Relaxed structures: Hf2TiGeO8

In Hf2TiGeO8, one Hf atom in 4 was replaced by Nb or La. All runs used one cell of 24 atoms, in which the atoms and the lattice relaxed.

Hf2TiGeO8 (P2/m), relaxed in r2SCAN:
{"group": "P2/m", "cell": {"a": 4.674, "b": 3.078, "c": 9.352, "beta": 90.94}, "sites": [["Ge", "1b", 0, 0.5, 0], ["Hf", "2m", 0.4985, 0, 0.2455], ["O", "2m", 0.1828, 0, 0.908], ["O", "2m", 0.188, 0, 0.4064], ["O", "2n", 0.2861, 0.5, 0.1413], ["O", "2n", 0.2979, 0.5, 0.651], ["Ti", "1f", 0, 0.5, 0.5]]}

Hf2TiGeO8 (P2/m), relaxed in PBEsol:
{"group": "P2/m", "cell": {"a": 4.675, "b": 3.071, "c": 9.352, "beta": 90.84}, "sites": [["Ge", "1b", 0, 0.5, 0], ["Hf", "2m", 0.4987, 0, 0.2464], ["O", "2m", 0.1831, 0, 0.9073], ["O", "2m", 0.1881, 0, 0.4068], ["O", "2n", 0.288, 0.5, 0.1421], ["O", "2n", 0.2971, 0.5, 0.6506], ["Ti", "1f", 0, 0.5, 0.5]]}

Hf2TiGeO8 (P2/m), relaxed in r2SCAN+D3(BJ):
{"group": "P2/m", "cell": {"a": 4.663, "b": 3.073, "c": 9.33, "beta": 90.93}, "sites": [["Ge", "1b", 0, 0.5, 0], ["Hf", "2m", 0.4985, 0, 0.2455], ["O", "2m", 0.1827, 0, 0.908], ["O", "2m", 0.1882, 0, 0.4064], ["O", "2n", 0.2861, 0.5, 0.1412], ["O", "2n", 0.2976, 0.5, 0.6509], ["Ti", "1f", 0, 0.5, 0.5]]}

Nb substituting for Hf in Hf2TiGeO8 (P2/m), 1 in 4, spin-polarized, relaxed in r2SCAN:
24
Lattice="-4.6711 -3.0603 0.0191 4.6711 -3.0603 -0.0191 -0.038 3.0603 9.3509" pbc="T T T"
Ge -0.008 -4.602 0
Ge -0.008 -1.519 0
O 3.808 -3.06 0.846
O -0.9 -3.06 0.906
O 1.329 -4.603 1.323
O 1.329 -1.518 1.323
Nb -2.383 -3.06 2.298
Hf 2.328 -3.06 2.301
O 3.277 -1.482 3.243
O -1.394 -1.578 3.262
O 0.896 0 3.722
O 0.893 -3.06 3.804
Ti -0.025 -4.573 4.672
Ti -0.025 -1.547 4.672
O -0.893 0 5.524
O -0.883 -3.06 5.568
O -3.293 -1.545 6.101
O 1.378 -1.515 6.082
Hf -2.361 0 7.04
Hf 2.309 0 7.065
O -1.372 -1.517 8.044
O -1.372 1.517 8.044
O -3.858 0 8.499
O 0.812 0 8.522

Nb substituting for Hf in Hf2TiGeO8 (P2/m), 1 in 4, spin-polarized, relaxed in PBEsol:
24
Lattice="-4.6772 -3.0508 0.013 4.6772 -3.0508 -0.013 -0.026 3.0508 9.3485" pbc="T T T"
O -0.889 -3.051 0.921
O 3.813 -3.051 0.86
O 1.357 -4.604 1.335
O 1.357 -1.497 1.335
Nb -2.381 -3.051 2.304
Hf 2.337 -3.051 2.314
O -1.396 -1.591 3.266
O 3.281 -1.459 3.253
O 0.889 0 3.713
O 0.897 -3.051 3.802
Ti -0.015 -4.56 4.675
Ti -0.015 -1.542 4.675
O -0.895 0 5.513
O -0.871 -3.051 5.57
O -3.297 -1.549 6.082
O 1.381 -1.501 6.069
Hf -2.364 0 7.021
Hf 2.33 0 7.064
O -1.379 -1.503 8.033
O -1.379 1.503 8.033
O -3.86 0 8.477
O 0.833 0 8.521
Ge -0.036 -1.534 9.346
Ge -0.036 1.534 9.346

Nb substituting for Hf in Hf2TiGeO8 (P2/m), 1 in 4, spin-polarized, relaxed in r2SCAN+D3(BJ):
24
Lattice="-4.6594 -3.0552 0.019 4.6594 -3.0552 -0.019 -0.0378 3.0552 9.3275" pbc="T T T"
Ge -0.008 -4.593 0
Ge -0.008 -1.517 0
O 3.799 -3.055 0.844
O -0.897 -3.055 0.903
O 1.325 -4.594 1.318
O 1.325 -1.516 1.318
Nb -2.377 -3.055 2.291
Hf 2.323 -3.055 2.297
O 3.271 -1.478 3.236
O -1.389 -1.577 3.255
O 0.893 0 3.712
O 0.892 -3.055 3.796
Ti -0.025 -4.566 4.66
Ti -0.025 -1.544 4.66
O -0.893 0 5.511
O -0.881 -3.055 5.556
O -3.286 -1.544 6.084
O 1.373 -1.511 6.065
Hf -2.356 0 7.021
Hf 2.305 0 7.048
O -1.369 -1.513 8.026
O -1.369 1.513 8.026
O -3.849 0 8.476
O 0.81 0 8.5

La substituting for Hf in Hf2TiGeO8 (P2/m), 1 in 4, spin-polarized, relaxed in r2SCAN:
24
Lattice="-4.8795 -3.0856 0.4521 4.8795 -3.0856 -0.4521 -0.9054 3.0856 9.7706" pbc="T T T"
O -0.844 -3.086 0.139
O 4.16 -3.086 0.139
O 1.115 -4.49 1.323
O 1.115 -1.681 1.323
La -2.063 -3.086 2.132
Hf 1.613 -3.086 2.737
O 2.99 -1.723 3.227
O -1.889 -1.362 3.679
O 0.124 -3.086 4.003
O 0.411 0 4.663
Ti -0.708 -1.477 5.168
Ti -0.708 1.477 5.168
O -1.668 -3.086 5.826
O -1.652 0 6.068
O 0.716 -1.762 6.479
Hf 1.686 0 6.706
O -4.163 -1.323 6.932
Hf -2.911 0 7.926
O -1.907 -1.765 8.2
O -1.907 1.765 8.2
O 0.329 0 8.629
O -4.417 0 9.432
Ge -0.596 -1.511 9.46
Ge -0.596 1.511 9.46

La substituting for Hf in Hf2TiGeO8 (P2/m), 1 in 4, spin-polarized, relaxed in PBEsol:
24
Lattice="-4.8929 -3.0709 0.4632 4.8929 -3.0709 -0.4632 -0.9321 3.0709 9.7499" pbc="T T T"
O -0.845 -3.071 0.141
O 4.22 -3.071 0.082
O 1.133 -4.466 1.336
O 1.133 -1.676 1.336
La -2.072 -3.071 2.121
Hf 1.608 -3.071 2.755
O 3.001 -1.711 3.201
O -1.892 -1.36 3.664
O 0.105 -3.071 4.009
Ti 4.158 -1.595 4.704
O 0.401 0 4.683
Ti -0.735 -1.476 5.168
O -1.706 -3.071 5.81
O -1.695 0 6.046
O 0.68 -1.767 6.474
Hf 1.643 0 6.67
O -4.213 -1.304 6.937
Hf -2.93 0 7.918
O -1.937 -1.766 8.162
O -1.937 1.766 8.162
O 0.303 0 8.597
Ge -0.619 -1.521 9.443
O -4.409 0 9.426
Ge -0.619 1.521 9.443

La substituting for Hf in Hf2TiGeO8 (P2/m), 1 in 4, spin-polarized, relaxed in r2SCAN+D3(BJ):
24
Lattice="-4.8587 -3.0817 0.4416 4.8587 -3.0817 -0.4416 -0.884 3.0817 9.7333" pbc="T T T"
O -0.846 -3.082 0.132
O 4.122 -3.082 0.155
O 1.1 -4.487 1.327
O 1.1 -1.677 1.327
La -2.053 -3.082 2.12
Hf 1.619 -3.082 2.726
O 2.998 -1.723 3.21
O -1.861 -1.359 3.652
O 0.141 -3.082 3.998
O 0.434 0 4.646
Ti -0.69 -1.478 5.145
Ti -0.69 1.478 5.145
O -1.652 -3.082 5.794
O -1.638 0 6.039
O 0.718 -1.762 6.464
Hf 1.684 0 6.686
O -4.141 -1.319 6.905
Hf -2.88 0 7.888
O -1.881 -1.766 8.163
O -1.881 1.766 8.163
O 0.349 0 8.601
Ge -0.58 -1.511 9.425
O -4.384 0 9.396
Ge -0.58 1.511 9.425
